Relaxed structures: Hf2CuAs4

In Hf2CuAs4, one Cu atom in 4 was replaced by Ni, Zn or Ag. All runs used one cell of 28 atoms, in which the atoms and the lattice relaxed.

Hf2CuAs4 (P-4m2), relaxed in HSE06:
{"group": "P-4m2", "cell": {"a": 3.727, "c": 9.221}, "sites": [["As", "1c", 0.5, 0.5, 0.5], ["As", "1d", 0, 0, 0.5], ["As", "2g", 0, 0.5, 0.8328], ["Cu", "1a", 0, 0, 0], ["Hf", "2g", 0, 0.5, 0.2718]]}

Ni substituting for Cu in Hf2CuAs4 (P-4m2), 1 in 4, relaxed in r2SCAN:
{"group": "I-4m2", "cell": {"a": 7.509, "c": 17.893}, "sites": [["As", "2c", 0, 0.5, 0.25], ["As", "2d", 0, 0.5, 0.75], ["As", "4e", 0, 0, 0.2499], ["As", "8h", 0.2499, 0.2501, 0.25], ["As", "8i", 0, 0.2468, 0.9216], ["As", "8i", 0, 0.2497, 0.419], ["Cu", "2b", 0, 0, 0.5], ["Cu", "4f", 0, 0.5, 0.5001], ["Hf", "8i", 0, 0.2476, 0.1314], ["Hf", "8i", 0, 0.2515, 0.632], ["Ni", "2a", 0, 0, 0]]}

Ni substituting for Cu in Hf2CuAs4 (P-4m2), 1 in 4, relaxed in PBEsol:
{"group": "I-4m2", "cell": {"a": 7.504, "c": 17.472}, "sites": [["As", "2c", 0, 0.5, 0.25], ["As", "2d", 0, 0.5, 0.75], ["As", "4e", 0, 0, 0.25], ["As", "8h", 0.2499, 0.2501, 0.25], ["As", "8i", 0, 0.247, 0.9218], ["As", "8i", 0, 0.2497, 0.4188], ["Cu", "2b", 0, 0, 0.5], ["Cu", "4f", 0, 0.5, 0.0002], ["Hf", "8i", 0, 0.2478, 0.1301], ["Hf", "8i", 0, 0.2517, 0.6305], ["Ni", "2a", 0, 0, 0]]}

Ni substituting for Cu in Hf2CuAs4 (P-4m2), 1 in 4, relaxed in HSE06:
{"group": "I-4m2", "cell": {"a": 7.462, "c": 18.127}, "sites": [["As", "2c", 0, 0.5, 0.25], ["As", "2d", 0, 0.5, 0.75], ["As", "4e", 0, 0, 0.2499], ["As", "8h", 0.2498, 0.2502, 0.25], ["As", "8i", 0, 0.2465, 0.9201], ["As", "8i", 0, 0.2495, 0.4174], ["Cu", "2b", 0, 0, 0.5], ["Cu", "4f", 0, 0.5, 0.0001], ["Hf", "8i", 0, 0.2471, 0.1322], ["Hf", "8i", 0, 0.2517, 0.6329], ["Ni", "2a", 0, 0, 0]]}

Zn substituting for Cu in Hf2CuAs4 (P-4m2), 1 in 4, relaxed in r2SCAN:
{"group": "I-4m2", "cell": {"a": 7.486, "c": 18.459}, "sites": [["As", "2c", 0, 0.5, 0.25], ["As", "2d", 0, 0.5, 0.75], ["As", "4e", 0, 0, 0.2501], ["As", "8h", 0.2495, 0.2505, 0.75], ["As", "8i", 0, 0.2508, 0.4176], ["As", "8i", 0, 0.2512, 0.9155], ["Cu", "2b", 0, 0, 0.5], ["Cu", "4f", 0, 0.5, 0.5005], ["Hf", "8i", 0, 0.2474, 0.6365], ["Hf", "8i", 0, 0.2534, 0.1381], ["Zn", "2a", 0, 0, 0]]}

Zn substituting for Cu in Hf2CuAs4 (P-4m2), 1 in 4, relaxed in PBEsol:
{"group": "I-4m2", "cell": {"a": 7.459, "c": 18.101}, "sites": [["As", "2c", 0, 0.5, 0.25], ["As", "2d", 0, 0.5, 0.75], ["As", "4e", 0, 0, 0.2499], ["As", "8h", 0.2496, 0.2504, 0.75], ["As", "8i", 0, 0.2508, 0.4178], ["As", "8i", 0, 0.2518, 0.9151], ["Cu", "2b", 0, 0, 0.5], ["Cu", "4f", 0, 0.5, 0.5007], ["Hf", "8i", 0, 0.2473, 0.6349], ["Hf", "8i", 0, 0.2533, 0.1361], ["Zn", "2a", 0, 0, 0]]}

Zn substituting for Cu in Hf2CuAs4 (P-4m2), 1 in 4, relaxed in HSE06:
{"group": "I-4m2", "cell": {"a": 7.465, "c": 18.633}, "sites": [["As", "2c", 0, 0.5, 0.25], ["As", "2d", 0, 0.5, 0.75], ["As", "4e", 0, 0, 0.2501], ["As", "8h", 0.2495, 0.2505, 0.75], ["As", "8i", 0, 0.2506, 0.9139], ["As", "8i", 0, 0.2508, 0.4158], ["Cu", "2b", 0, 0, 0.5], ["Cu", "4f", 0, 0.5, 0.5006], ["Hf", "8i", 0, 0.2473, 0.6377], ["Hf", "8i", 0, 0.2532, 0.1393], ["Zn", "2a", 0, 0, 0]]}

Ag substituting for Cu in Hf2CuAs4 (P-4m2), 1 in 4, relaxed in r2SCAN:
{"group": "I-4m2", "cell": {"a": 7.463, "c": 18.709}, "sites": [["Ag", "2a", 0, 0, 0], ["As", "2c", 0, 0.5, 0.25], ["As", "2d", 0, 0.5, 0.75], ["As", "4e", 0, 0, 0.2496], ["As", "8h", 0.2494, 0.2506, 0.25], ["As", "8i", 0, 0.2511, 0.4175], ["As", "8i", 0, 0.2588, 0.9119], ["Cu", "2b", 0, 0, 0.5], ["Cu", "4f", 0, 0.5, 0.5006], ["Hf", "8i", 0, 0.2475, 0.6375], ["Hf", "8i", 0, 0.251, 0.1372]]}

Ag substituting for Cu in Hf2CuAs4 (P-4m2), 1 in 4, relaxed in PBEsol:
{"group": "I-4m2", "cell": {"a": 7.447, "c": 18.28}, "sites": [["Ag", "2a", 0, 0, 0], ["As", "2c", 0, 0.5, 0.25], ["As", "2d", 0, 0.5, 0.75], ["As", "4e", 0, 0, 0.2494], ["As", "8h", 0.2494, 0.2506, 0.25], ["As", "8i", 0, 0.2513, 0.4179], ["As", "8i", 0, 0.2584, 0.9117], ["Cu", "2b", 0, 0, 0.5], ["Cu", "4f", 0, 0.5, 0.5009], ["Hf", "8i", 0, 0.2467, 0.6357], ["Hf", "8i", 0, 0.2512, 0.1354]]}

Ag substituting for Cu in Hf2CuAs4 (P-4m2), 1 in 4, relaxed in HSE06:
{"group": "I-4m2", "cell": {"a": 7.439, "c": 18.888}, "sites": [["Ag", "2a", 0, 0, 0], ["As", "2c", 0, 0.5, 0.25], ["As", "2d", 0, 0.5, 0.75], ["As", "4e", 0, 0, 0.2495], ["As", "8h", 0.2495, 0.2505, 0.25], ["As", "8i", 0, 0.251, 0.4156], ["As", "8i", 0, 0.2575, 0.9105], ["Cu", "2b", 0, 0, 0.5], ["Cu", "4f", 0, 0.5, 0.5008], ["Hf", "8i", 0, 0.2474, 0.6386], ["Hf", "8i", 0, 0.2507, 0.1382]]}
